Relaxed structures from a DFT study of Cu on Ta's site in Ta3N5 (Cmcm)

They can include metastable forms and reference structures, such as a clean host or a free molecule. Learned potentials proposed many of the starting structures, and made any amorphous part.

A periodic cell (CuN50Ta29, charge -2), relaxed in HSE06 with forces of up to 0.18 eV/Å left:
80
Lattice="0 -10.2616 0 0 0 10.2984 -9.6807 -5.1308 0" pbc="T T T"
Ta -7.732 -11.617 0.611
Ta -3.859 -11.622 0.623
Ta -9.674 -6.477 0.599
Ta -5.812 -6.494 0.624
Ta -1.937 -6.488 0.613
N 0 -7.078 0.745
N -5.797 -12.227 0.776
N -7.749 -7.084 0.78
N -3.882 -7.098 0.774
N -1.932 -1.956 0.781
N -7.748 -9.768 1.22
N -3.885 -9.773 1.232
N -0.002 -9.764 1.196
N -5.798 -4.641 1.23
N -1.936 -4.638 1.221
N -0.001 -2.479 2.548
N -7.743 -12.671 2.579
Ta -7.774 -8.263 2.582
Ta -0.011 -8.25 2.556
Ta -3.885 -8.242 2.578
N -5.809 -7.576 2.581
N -1.939 -7.541 2.578
Ta -5.818 -3.11 2.582
Ta -1.927 -3.13 2.581
N -3.872 -2.441 2.584
N -0.005 -9.848 3.729
N -7.797 -9.808 3.947
N -3.857 -9.774 3.943
N -1.883 -4.678 3.946
N -5.822 -4.641 3.943
N -5.806 -12.229 4.392
N -0.001 -7.26 4.433
N -7.742 -7.104 4.372
N -3.877 -7.097 4.388
N -1.937 -1.976 4.377
Ta -3.853 -11.628 4.542
Ta -9.676 -6.459 4.549
Ta -5.823 -6.494 4.547
Ta -7.743 -11.698 4.594
Ta -1.938 -6.565 4.596
Cu 0 -8.937 5.507
Ta -1.919 -3.767 5.748
Ta -7.754 -8.899 5.751
Ta -3.844 -8.869 5.789
Ta -5.832 -3.736 5.794
N -9.674 -8.297 5.912
N -5.813 -8.272 5.918
N -3.858 -3.146 5.919
N -7.712 -13.371 5.966
N -1.965 -8.237 5.969
N -9.673 -5.577 6.278
N -7.716 -10.728 6.393
N -3.856 -10.737 6.373
N -5.813 -5.606 6.375
N -1.953 -5.597 6.392
N -5.776 -12.968 7.747
Ta -7.762 -12.289 7.714
Ta -3.847 -12.267 7.718
N -7.75 -7.791 7.73
Ta -1.895 -7.158 7.717
Ta -5.81 -7.136 7.722
Ta -9.671 -7.035 7.675
N -1.918 -2.653 7.725
N -3.899 -7.84 7.756
N -9.675 -12.768 7.931
N -7.711 -10.716 9.093
N -3.878 -10.731 9.09
N -9.672 -5.57 9.064
N -5.793 -5.6 9.09
N -1.964 -5.587 9.095
N -9.679 -8.241 9.52
N -3.85 -3.133 9.548
N -7.709 -13.408 9.562
Ta -0.003 -8.822 9.643
N -5.825 -8.264 9.553
N -1.963 -8.283 9.559
Ta -7.762 -8.872 9.668
Ta -3.891 -8.874 9.679
Ta -5.795 -3.743 9.681
Ta -1.923 -3.743 9.671

A periodic cell (CuN50Ta29, charge +1, net moment 1 μB), relaxed in DD-RSH-CAM:
80
Lattice="0 -10.2616 0 0 0 10.2984 -9.6807 -5.1308 0" pbc="T T T"
Ta -7.682 -11.667 0.604
Ta -3.863 -11.632 0.636
Ta -5.806 -6.502 0.639
Ta -1.988 -6.531 0.608
N -0.001 -7.095 0.729
Ta -9.673 -6.509 0.68
N -5.79 -12.259 0.776
N -7.747 -7.118 0.776
N -3.888 -7.129 0.77
N -1.932 -1.988 0.779
N -9.674 -14.91 1.183
N -7.699 -9.82 1.236
N -3.868 -9.795 1.234
N -5.814 -4.664 1.233
N -1.996 -4.688 1.238
Ta -0.011 -8.128 2.448
N -9.68 -7.673 2.502
N -1.954 -7.591 2.549
N -7.728 -12.727 2.553
Ta -7.664 -8.333 2.557
Ta -3.876 -8.279 2.595
N -5.793 -7.603 2.568
Ta -5.827 -3.151 2.598
Ta -2.033 -3.201 2.56
N -3.889 -2.469 2.578
N -0.027 -9.974 3.779
N -7.699 -9.788 3.972
N -3.868 -9.795 3.952
N -5.816 -4.666 3.952
N -1.964 -4.657 3.971
N 0.001 -7.061 4.229
Ta 0 -1.716 4.348
N -5.816 -12.257 4.39
N -7.714 -7.123 4.357
N -3.863 -7.123 4.384
N -1.967 -1.992 4.367
Ta -7.779 -11.677 4.579
Ta -3.899 -11.64 4.555
Ta -5.777 -6.509 4.565
Ta -1.896 -6.545 4.579
N -9.677 -15.161 5
Ta -7.708 -8.887 5.776
Ta -3.834 -8.885 5.789
Ta -5.843 -3.751 5.793
Ta -1.97 -3.756 5.776
N -5.807 -8.289 5.94
N -3.868 -3.161 5.941
N -7.706 -13.346 5.97
N -1.97 -8.218 5.971
N -9.676 -8.127 5.969
Cu -9.677 -13.677 6.163
N -3.847 -10.752 6.381
N -7.799 -10.717 6.393
N -5.829 -5.621 6.381
N -1.891 -5.586 6.392
Ta -7.707 -12.253 7.724
Ta -3.868 -12.269 7.743
Ta -5.795 -7.142 7.747
Ta -1.955 -7.122 7.725
N -5.777 -12.967 7.762
N -7.727 -7.848 7.784
N -3.897 -7.832 7.769
N -1.949 -2.711 7.778
N -9.677 -12.763 7.901
Ta -9.674 -7.309 7.975
N -9.677 -5.634 8.971
N -3.864 -10.755 9.102
N -7.624 -10.74 9.103
N -5.811 -5.626 9.099
N -2.041 -5.61 9.103
N -7.732 -13.423 9.553
Ta -0.004 -8.876 9.621
N -9.68 -8.357 9.585
N -5.792 -8.291 9.572
N -1.942 -8.299 9.55
N -3.886 -3.159 9.57
Ta -7.66 -8.915 9.704
Ta -3.865 -8.903 9.69
Ta -5.819 -3.777 9.688
Ta -2.025 -3.784 9.707

A periodic cell (CuN50Ta29), relaxed in DD-RSH-CAM:
80
Lattice="0 -10.2616 0 0 0 10.2984 -9.6807 -5.1308 0" pbc="T T T"
Ta -7.716 -11.641 0.581
Ta -3.873 -11.623 0.615
Ta -5.825 -6.495 0.608
Ta -1.983 -6.512 0.585
Ta -0.009 -1.53 0.566
N -5.811 -12.232 0.745
N -0.015 -7.224 0.68
N -3.896 -7.106 0.746
N -7.744 -7.112 0.779
N -1.965 -1.983 0.773
N -7.765 -9.8 1.198
N -3.896 -9.771 1.208
N -1.954 -4.669 1.197
N -5.819 -4.64 1.204
N -0.012 -10.038 1.837
N -0.017 -2.593 2.526
N -7.746 -12.64 2.557
Ta -7.776 -8.288 2.57
Ta -3.915 -8.237 2.568
Ta -0.022 -8.104 2.578
N -5.813 -7.569 2.56
N -1.963 -7.498 2.558
Ta -1.952 -3.157 2.568
Ta -5.815 -3.107 2.571
N -3.896 -2.435 2.563
N -0.013 -10.035 3.18
N -7.745 -9.794 3.943
N -3.878 -9.773 3.915
N -1.959 -4.661 3.94
N -5.824 -4.641 3.916
N -7.759 -7.095 4.34
N -1.949 -1.966 4.345
N -5.815 -12.236 4.373
N -3.897 -7.106 4.37
N -0.016 -7.141 4.377
Ta -3.876 -11.623 4.516
Ta -5.829 -6.49 4.52
Ta -7.756 -11.675 4.554
Ta -1.953 -6.542 4.552
Ta -0.011 -1.425 4.62
Ta -7.741 -8.893 5.738
Ta -1.966 -3.761 5.735
Ta -3.868 -8.875 5.751
Ta -5.838 -3.74 5.757
N -7.718 -13.376 5.93
Cu -0.014 -8.719 5.852
N -5.835 -8.268 5.91
N -1.991 -8.241 5.933
N -3.866 -3.138 5.909
N -0.011 -3.108 5.869
N -3.866 -10.732 6.348
N -5.84 -5.6 6.348
N -0.009 -0.46 6.264
N -7.735 -10.719 6.374
N -1.978 -5.587 6.374
N -5.775 -12.93 7.718
Ta -7.678 -12.266 7.666
Ta -3.841 -12.243 7.704
N -7.799 -7.777 7.722
N -3.93 -7.806 7.726
Ta -5.851 -7.116 7.702
Ta -2.017 -7.134 7.667
N -1.904 -2.638 7.721
Ta -0.004 -1.857 7.67
N -0.014 -7.685 7.824
N -7.712 -10.731 9.066
N -3.884 -10.734 9.074
N -5.811 -5.603 9.071
N -1.992 -5.6 9.068
N -0.012 -0.395 9.218
N -7.714 -13.416 9.51
Ta -0.02 -8.694 9.451
N -5.845 -8.27 9.52
N -1.993 -8.288 9.509
N -3.865 -3.142 9.518
N -0.012 -3.117 9.565
Ta -7.752 -8.901 9.661
Ta -3.917 -8.885 9.666
Ta -5.801 -3.757 9.667
Ta -1.968 -3.767 9.66

A periodic cell (CuN50Ta29, charge -1, net moment 1 μB), relaxed in DD-RSH-CAM:
80
Lattice="0 -10.2616 0 0 0 10.2984 -9.6807 -5.1308 0" pbc="T T T"
Ta -7.719 -11.64 0.586
Ta -3.864 -11.628 0.616
Ta -5.836 -6.499 0.61
Ta -1.981 -6.51 0.589
Ta -0.009 -1.423 0.602
N -5.808 -12.232 0.749
N -0.016 -7.213 0.695
N -3.901 -7.104 0.748
N -7.752 -7.129 0.771
N -1.959 -2.003 0.766
N -7.771 -9.802 1.203
N -3.892 -9.775 1.211
N -1.946 -4.672 1.202
N -5.823 -4.643 1.208
N -0.019 -10.025 1.742
N -0.018 -2.599 2.532
N -7.748 -12.64 2.558
Ta -7.783 -8.288 2.57
Ta -3.909 -8.238 2.569
Ta -0.028 -8.154 2.578
N -5.814 -7.568 2.563
N -1.965 -7.51 2.558
Ta -1.947 -3.154 2.569
Ta -5.824 -3.106 2.574
N -3.9 -2.431 2.566
N -0.013 -10.043 3.199
N -7.764 -9.798 3.939
N -3.877 -9.775 3.915
N -1.945 -4.665 3.936
N -5.828 -4.643 3.917
N -7.762 -7.104 4.345
N -5.817 -12.237 4.377
N -0.016 -7.168 4.378
N -3.894 -7.105 4.374
N -1.946 -1.978 4.351
Ta -3.865 -11.626 4.516
Ta -5.838 -6.494 4.52
Ta -0.009 -1.317 4.546
Ta -7.76 -11.678 4.551
Ta -1.948 -6.543 4.553
Ta -7.757 -8.885 5.735
Ta -1.947 -3.75 5.731
Ta -3.866 -8.877 5.754
Cu -0.014 -8.733 5.838
Ta -5.838 -3.741 5.761
N -7.716 -13.378 5.938
N -5.834 -8.269 5.91
N -1.99 -8.244 5.943
N -3.866 -3.138 5.907
N -0.009 -3.111 5.885
N -0.009 -0.455 6.247
N -7.743 -10.722 6.373
N -3.867 -10.734 6.352
N -5.836 -5.602 6.351
N -1.961 -5.591 6.371
Ta -0.003 -1.882 7.649
N -5.778 -12.935 7.719
Ta -7.689 -12.264 7.674
Ta -3.842 -12.251 7.705
N -7.788 -7.78 7.715
N -3.925 -7.81 7.728
Ta -5.845 -7.122 7.703
Ta -2.001 -7.133 7.676
N -1.912 -2.642 7.713
N -0.012 -7.688 7.853
N -7.723 -10.729 9.073
N -3.885 -10.734 9.075
N -5.812 -5.604 9.072
N -1.983 -5.599 9.075
N -0.012 -0.392 9.197
N -7.712 -13.418 9.519
Ta -0.018 -8.704 9.488
N -5.846 -8.272 9.518
N -1.992 -8.29 9.515
N -3.863 -3.142 9.518
N -0.013 -3.114 9.534
Ta -7.777 -8.885 9.666
Ta -3.919 -8.886 9.671
Ta -5.798 -3.758 9.672
Ta -1.943 -3.753 9.666

A periodic cell (CuN50Ta29, charge -3, net moment 1 μB), relaxed in DD-RSH-CAM:
80
Lattice="0 -10.2616 0 0 0 10.2984 -9.6807 -5.1308 0" pbc="T T T"
Ta -7.742 -11.635 0.61
Ta -3.862 -11.635 0.621
Ta -9.676 -6.487 0.597
Ta -5.809 -6.505 0.623
Ta -1.926 -6.505 0.612
N 0 -7.091 0.74
N -5.801 -12.242 0.769
N -7.749 -7.097 0.776
N -3.879 -7.111 0.766
N -1.934 -1.967 0.776
N -7.75 -9.788 1.225
N -3.892 -9.784 1.225
N -0.001 -9.771 1.162
N -5.795 -4.652 1.224
N -1.938 -4.657 1.225
N -0.003 -2.507 2.547
N -7.735 -12.708 2.569
Ta -7.774 -8.269 2.582
Ta -3.891 -8.253 2.577
Ta -0.013 -8.28 2.594
N -5.814 -7.57 2.567
N -1.949 -7.581 2.568
Ta -5.816 -3.12 2.583
Ta -1.933 -3.137 2.583
N -3.87 -2.435 2.571
N 0 -9.851 3.754
N -7.736 -9.799 3.942
N -3.87 -9.782 3.934
N -5.806 -4.651 3.935
N -1.945 -4.667 3.94
N -0.002 -7.097 4.346
N -5.796 -12.243 4.375
N -7.746 -7.105 4.368
N -3.887 -7.108 4.371
N -1.936 -1.978 4.372
Ta -3.855 -11.631 4.542
Ta -5.821 -6.498 4.545
Ta -9.678 -6.429 4.544
Ta -7.764 -11.69 4.572
Ta -1.918 -6.558 4.574
Cu -0.004 -8.959 5.631
Ta -7.75 -8.904 5.745
Ta -1.924 -3.772 5.742
Ta -3.852 -8.865 5.775
Ta -5.825 -3.73 5.78
N -7.685 -13.354 5.944
N -9.676 -8.36 5.915
N -5.811 -8.268 5.916
N -1.994 -8.222 5.948
N -3.86 -3.138 5.917
N -9.678 -5.671 6.349
N -7.73 -10.733 6.385
N -3.855 -10.738 6.37
N -5.821 -5.606 6.37
N -1.94 -5.601 6.383
N -5.768 -12.977 7.748
Ta -7.755 -12.295 7.694
Ta -3.846 -12.273 7.718
N -7.742 -7.825 7.735
Ta -1.9 -7.165 7.697
Ta -9.671 -7.09 7.655
Ta -5.813 -7.143 7.72
N -1.929 -2.688 7.732
N -3.909 -7.848 7.755
N -9.676 -12.779 7.892
N -7.705 -10.735 9.091
N -3.875 -10.738 9.084
N -9.673 -5.605 9.066
N -5.797 -5.609 9.083
N -1.969 -5.606 9.092
N -7.715 -13.423 9.541
N -1.958 -8.297 9.538
Ta -0.003 -8.864 9.637
N -9.68 -8.295 9.556
N -5.824 -8.27 9.553
N -3.854 -3.139 9.551
Ta -7.766 -8.892 9.673
Ta -3.89 -8.883 9.674
Ta -5.798 -3.755 9.678
Ta -1.924 -3.763 9.673

A periodic cell (CuN50Ta29, charge -4), relaxed in DD-RSH-CAM:
80
Lattice="0 -10.2616 0 0 0 10.2984 -9.6807 -5.1308 0" pbc="T T T"
Ta -7.748 -11.643 0.611
Ta -3.862 -11.64 0.623
Ta -9.676 -6.485 0.609
Ta -5.806 -6.511 0.624
Ta -1.917 -6.514 0.611
N 0.001 -7.083 0.729
N -5.799 -12.247 0.766
N -7.747 -7.104 0.769
N -3.879 -7.116 0.765
N -1.934 -1.972 0.769
N -9.673 -14.898 1.145
N -7.747 -9.798 1.237
N -3.9 -9.787 1.222
N -5.787 -4.657 1.222
N -1.942 -4.667 1.233
N -0.002 -2.508 2.546
N -7.716 -12.727 2.567
Ta -7.774 -8.264 2.591
Ta -3.897 -8.25 2.58
Ta -0.012 -8.279 2.625
N -5.823 -7.555 2.566
N -1.964 -7.605 2.571
Ta -5.806 -3.118 2.587
Ta -1.93 -3.133 2.591
N -3.857 -2.416 2.565
N -0.009 -9.824 3.725
N -7.662 -9.772 3.944
N -3.873 -9.774 3.932
N -5.801 -4.644 3.932
N -2.021 -4.641 3.941
N 0 -6.856 4.191
N -5.779 -12.239 4.362
N -7.759 -7.084 4.377
N -3.903 -7.103 4.362
N -1.925 -1.961 4.381
Ta -7.775 -11.676 4.56
Ta -3.852 -11.617 4.55
Ta -5.825 -6.487 4.552
Ta -1.903 -6.547 4.563
Ta -9.678 -6.387 4.575
Cu -9.659 -14.21 5.737
Ta -7.747 -8.902 5.744
Ta -1.934 -3.772 5.738
Ta -3.841 -8.842 5.769
Ta -5.84 -3.709 5.776
N -7.694 -13.312 5.909
N -9.679 -8.434 5.933
N -5.803 -8.254 5.916
N -1.987 -8.18 5.91
N -3.871 -3.123 5.919
N -7.729 -10.724 6.386
N -3.839 -10.727 6.375
N -9.669 -5.787 6.394
N -5.84 -5.596 6.373
N -1.939 -5.595 6.385
N -5.777 -12.979 7.742
Ta -7.766 -12.292 7.675
Ta -3.851 -12.276 7.719
N -7.732 -7.858 7.747
N -3.904 -7.848 7.749
Ta -9.675 -7.168 7.676
Ta -1.893 -7.163 7.676
Ta -5.814 -7.147 7.72
N -1.946 -2.718 7.743
N -9.677 -12.762 7.905
N -7.69 -10.745 9.093
N -3.876 -10.74 9.081
N -5.798 -5.611 9.081
N -1.983 -5.614 9.094
N 0 -0.5 9.072
N -7.718 -13.433 9.535
N -1.958 -8.308 9.531
Ta -0.005 -8.888 9.625
N -5.817 -8.272 9.553
N 0 -3.206 9.581
N -3.863 -3.139 9.553
Ta -7.76 -8.906 9.686
Ta -3.886 -8.888 9.677
Ta -5.805 -3.759 9.681
Ta -1.932 -3.775 9.685

A periodic cell (CuN50Ta29, charge -2), relaxed in DD-RSH-CAM:
80
Lattice="0 -10.2616 0 0 0 10.2984 -9.6807 -5.1308 0" pbc="T T T"
Ta -7.73 -11.617 0.613
Ta -3.858 -11.621 0.624
Ta -9.674 -6.479 0.6
Ta -5.812 -6.491 0.624
Ta -1.937 -6.487 0.615
N 0 -7.078 0.743
N -5.797 -12.228 0.776
N -7.75 -7.085 0.78
N -3.882 -7.098 0.774
N -1.931 -1.957 0.782
N -7.751 -9.77 1.221
N -3.884 -9.772 1.231
N -0.001 -9.766 1.194
N -5.799 -4.64 1.23
N -1.933 -4.639 1.222
N -0.002 -2.484 2.547
N -7.744 -12.678 2.58
Ta -7.775 -8.267 2.582
Ta -0.012 -8.251 2.558
Ta -3.888 -8.243 2.576
N -5.812 -7.576 2.579
N -1.939 -7.547 2.577
Ta -5.816 -3.112 2.582
Ta -1.929 -3.133 2.582
N -3.871 -2.441 2.584
N -0.003 -9.847 3.739
N -7.795 -9.81 3.948
N -3.859 -9.774 3.941
N -1.883 -4.678 3.947
N -5.818 -4.642 3.942
N -5.802 -12.229 4.389
N -0.001 -7.27 4.439
N -7.743 -7.107 4.37
N -3.879 -7.098 4.385
N -1.935 -1.979 4.375
Ta -3.85 -11.624 4.541
Ta -5.824 -6.492 4.546
Ta -7.738 -11.7 4.594
Ta -1.942 -6.567 4.596
Ta -9.676 -6.461 4.551
Cu -0.001 -8.938 5.51
Ta -7.754 -8.9 5.749
Ta -1.919 -3.767 5.747
Ta -3.855 -8.871 5.788
Ta -5.822 -3.735 5.795
N -9.674 -8.292 5.919
N -5.817 -8.267 5.92
N -3.852 -3.14 5.921
N -7.692 -13.361 5.966
N -1.987 -8.227 5.97
N -9.675 -5.577 6.274
N -7.729 -10.729 6.392
N -3.859 -10.737 6.374
N -5.814 -5.604 6.374
N -1.943 -5.597 6.391
Ta -7.754 -12.288 7.71
Ta -3.844 -12.263 7.721
N -7.753 -7.79 7.732
Ta -1.901 -7.157 7.713
Ta -5.812 -7.131 7.722
Ta -9.671 -7.035 7.681
N -1.915 -2.652 7.728
N -5.767 -12.968 7.75
N -3.908 -7.84 7.758
N -9.675 -12.775 7.916
N -7.712 -10.719 9.094
N -3.876 -10.728 9.092
N -9.673 -5.568 9.064
N -5.796 -5.598 9.09
N -1.963 -5.589 9.095
N -9.679 -8.246 9.522
N -7.711 -13.406 9.556
Ta -0.003 -8.823 9.643
N -5.828 -8.261 9.553
N -1.961 -8.28 9.552
N -3.847 -3.131 9.55
Ta -7.762 -8.875 9.669
Ta -3.893 -8.871 9.677
Ta -5.794 -3.743 9.679
Ta -1.924 -3.746 9.672

A periodic cell (CuN50Ta29, charge +2), relaxed in HSE06:
80
Lattice="0 -10.2616 0 0 0 10.2984 -9.6807 -5.1308 0" pbc="T T T"
Ta -7.675 -11.658 0.604
Ta -3.865 -11.633 0.629
Ta -5.807 -6.505 0.635
Ta -1.996 -6.527 0.609
N -0.001 -7.085 0.711
Ta -9.677 -6.508 0.665
N -5.788 -12.261 0.77
N -7.753 -7.12 0.781
N -3.891 -7.134 0.765
N -1.928 -1.991 0.785
N -9.679 -14.908 1.203
N -7.686 -9.812 1.239
N -3.857 -9.796 1.232
N -5.822 -4.665 1.229
N -2.01 -4.681 1.236
Ta -0.01 -8.112 2.421
N -7.729 -12.713 2.542
N -1.955 -7.58 2.538
N 0 -2.531 2.542
Ta -7.663 -8.32 2.562
Ta -3.87 -8.283 2.593
N -5.786 -7.597 2.581
Ta -5.833 -3.154 2.597
Ta -2.035 -3.19 2.566
N -3.898 -2.466 2.588
N -0.003 -9.894 3.861
N -7.714 -9.78 3.97
N -3.882 -9.803 3.953
N -5.817 -4.673 3.951
N -1.954 -4.649 3.966
N 0 -7.056 4.21
N -5.843 -12.28 4.417
N -7.711 -7.093 4.368
N -3.839 -7.146 4.408
Ta -9.677 -6.84 4.359
N -1.968 -1.967 4.375
Ta -3.914 -11.653 4.55
Ta -7.794 -11.667 4.56
Ta -5.761 -6.518 4.561
Ta -1.881 -6.535 4.564
N -0.001 -9.947 5.045
Ta -7.703 -8.892 5.779
Ta -3.832 -8.907 5.787
Ta -5.859 -3.775 5.793
Ta -1.981 -3.756 5.777
N -5.792 -8.311 5.933
N -3.885 -3.182 5.931
N -7.793 -13.393 5.978
N -1.886 -8.252 5.974
N -9.675 -8.12 5.951
Cu -0.002 -8.555 6.194
N -3.838 -10.761 6.379
N -7.786 -10.725 6.382
N -5.821 -5.631 6.382
N -1.9 -5.591 6.381
N -5.793 -12.976 7.738
Ta -3.87 -12.284 7.738
Ta -7.705 -12.247 7.728
N -3.882 -7.845 7.745
Ta -5.788 -7.156 7.747
Ta -1.954 -7.113 7.727
N -7.727 -7.847 7.773
N -1.945 -2.711 7.764
N -9.678 -12.766 7.867
Ta -9.672 -7.309 7.972
N -9.677 -5.643 9
N -3.862 -10.763 9.097
N -7.636 -10.737 9.097
N -5.814 -5.632 9.097
N -2.028 -5.605 9.098
N -7.742 -13.421 9.546
N -1.933 -8.296 9.545
Ta -0.003 -8.882 9.642
N -9.678 -8.358 9.577
N -5.785 -8.298 9.561
N -3.891 -3.165 9.557
Ta -7.657 -8.915 9.708
Ta -3.858 -8.911 9.687
Ta -5.823 -3.781 9.687
Ta -2.024 -3.784 9.711

A periodic cell (CuN50Ta29, charge -2, net moment 2 μB), relaxed in HSE06:
80
Lattice="0 -10.2616 0 0 0 10.2984 -9.6807 -5.1308 0" pbc="T T T"
Ta -7.733 -11.63 0.604
Ta -3.862 -11.635 0.615
Ta -9.677 -6.496 0.625
Ta -5.81 -6.503 0.616
Ta -1.938 -6.5 0.605
N 0 -7.093 0.736
N -5.8 -12.242 0.761
N -7.746 -7.101 0.772
N -3.881 -7.11 0.758
N -1.937 -1.971 0.772
N -7.75 -9.784 1.217
N -3.885 -9.783 1.219
N -0.003 -9.778 1.221
N -5.803 -4.65 1.221
N -1.938 -4.652 1.216
N -0.003 -2.49 2.547
N -7.732 -12.68 2.564
Ta -7.776 -8.261 2.578
Ta -3.889 -8.25 2.571
Ta -0.012 -8.223 2.574
N -5.811 -7.572 2.569
N -1.953 -7.55 2.563
Ta -5.815 -3.118 2.578
Ta -1.929 -3.129 2.58
N -3.873 -2.439 2.575
N -0.001 -9.822 3.747
N -7.743 -9.797 3.939
N -3.868 -9.789 3.927
N -5.81 -4.658 3.931
N -1.937 -4.666 3.938
N -5.804 -12.252 4.387
N -7.749 -7.105 4.376
N -3.879 -7.121 4.383
N -0.002 -7.112 4.352
N -1.932 -1.976 4.381
Ta -3.858 -11.641 4.538
Ta -5.819 -6.509 4.539
Ta -7.757 -11.683 4.559
Ta -1.923 -6.551 4.561
Ta -9.677 -6.43 4.605
Ta -7.747 -8.906 5.745
Ta -1.927 -3.773 5.744
Ta -3.843 -8.892 5.762
Cu -0.002 -8.801 5.802
Ta -5.837 -3.754 5.771
N -7.734 -13.401 5.925
N -9.675 -8.312 5.909
N -5.807 -8.289 5.916
N -1.945 -8.268 5.929
N -3.864 -3.158 5.916
N -3.858 -10.751 6.367
N -7.738 -10.746 6.378
N -9.674 -5.631 6.352
N -5.817 -5.618 6.364
N -1.937 -5.615 6.377
N -5.788 -12.975 7.731
Ta -7.75 -12.3 7.696
Ta -3.852 -12.284 7.716
N -7.744 -7.821 7.731
N -3.888 -7.847 7.736
Ta -5.806 -7.153 7.716
Ta -1.906 -7.17 7.697
Ta -9.67 -7.086 7.685
N -1.926 -2.683 7.728
N -9.676 -12.865 7.842
N -7.719 -10.738 9.079
N -3.874 -10.743 9.081
N -9.675 -5.601 9.089
N -5.798 -5.614 9.077
N -1.954 -5.608 9.078
N -7.724 -13.422 9.543
N -5.818 -8.277 9.541
N -1.95 -8.294 9.541
N 0.001 -3.15 9.544
N -3.86 -3.149 9.539
Ta -7.762 -8.89 9.668
Ta -3.883 -8.886 9.671
Ta -0.002 -8.868 9.662
Ta -5.803 -3.76 9.676
Ta -1.927 -3.761 9.669

A periodic cell (CuN50Ta29, charge +2), relaxed in DD-RSH-CAM:
80
Lattice="0 -10.2616 0 0 0 10.2984 -9.6807 -5.1308 0" pbc="T T T"
Ta -7.678 -11.657 0.607
Ta -3.868 -11.635 0.63
Ta -5.803 -6.505 0.636
Ta -1.993 -6.524 0.609
N -0.001 -7.085 0.719
Ta -9.676 -6.514 0.67
N -5.79 -12.263 0.773
N -7.75 -7.121 0.782
N -3.887 -7.135 0.767
N -1.93 -1.992 0.786
N -7.686 -9.813 1.238
N -3.855 -9.797 1.23
N -0.001 -9.777 1.191
N -5.823 -4.665 1.229
N -2.011 -4.681 1.238
Ta -0.009 -8.113 2.429
N -7.728 -12.719 2.545
N -9.679 -7.656 2.537
N -1.953 -7.585 2.541
Ta -7.66 -8.323 2.564
Ta -3.868 -8.287 2.593
N -5.784 -7.599 2.579
Ta -5.834 -3.158 2.6
Ta -2.037 -3.194 2.567
N -3.898 -2.469 2.591
N -9.667 -15.043 3.83
N -7.713 -9.784 3.969
N -3.882 -9.803 3.955
N -5.819 -4.675 3.955
N -1.948 -4.651 3.967
N -9.68 -12.19 4.217
N -5.841 -12.278 4.415
N -7.709 -7.108 4.367
N -3.84 -7.145 4.404
Ta -9.68 -6.836 4.358
N -1.969 -1.972 4.374
Ta -3.914 -11.653 4.548
Ta -7.79 -11.663 4.562
Ta -5.761 -6.52 4.559
Ta -1.884 -6.533 4.563
N 0 -9.959 5.037
Ta -7.703 -8.887 5.781
Ta -3.83 -8.908 5.79
Ta -5.863 -3.774 5.799
Ta -1.982 -3.753 5.782
N -5.792 -8.31 5.936
N -3.886 -3.178 5.933
N -7.791 -13.395 5.986
N -1.889 -8.252 5.981
N -9.676 -8.115 5.953
Cu -0.002 -8.549 6.181
N -3.835 -10.759 6.381
N -7.784 -10.724 6.381
N -5.824 -5.63 6.382
N -1.909 -5.589 6.38
N -5.792 -12.972 7.739
Ta -3.872 -12.279 7.739
Ta -7.703 -12.241 7.729
N -3.885 -7.841 7.747
Ta -5.788 -7.152 7.747
Ta -1.958 -7.108 7.727
N -9.679 -12.765 7.848
N -7.727 -7.849 7.774
N -1.948 -2.711 7.766
Ta -9.672 -7.308 7.971
N -9.677 -5.638 8.989
N -3.864 -10.761 9.1
N -7.639 -10.736 9.101
N -5.813 -5.631 9.098
N -2.025 -5.604 9.1
N -7.744 -13.42 9.543
N -1.931 -8.294 9.541
Ta -0.004 -8.886 9.639
N -9.68 -8.351 9.581
N -5.785 -8.295 9.562
N -3.893 -3.164 9.558
Ta -7.657 -8.912 9.707
Ta -3.857 -8.908 9.687
Ta -5.826 -3.782 9.688
Ta -2.027 -3.781 9.711
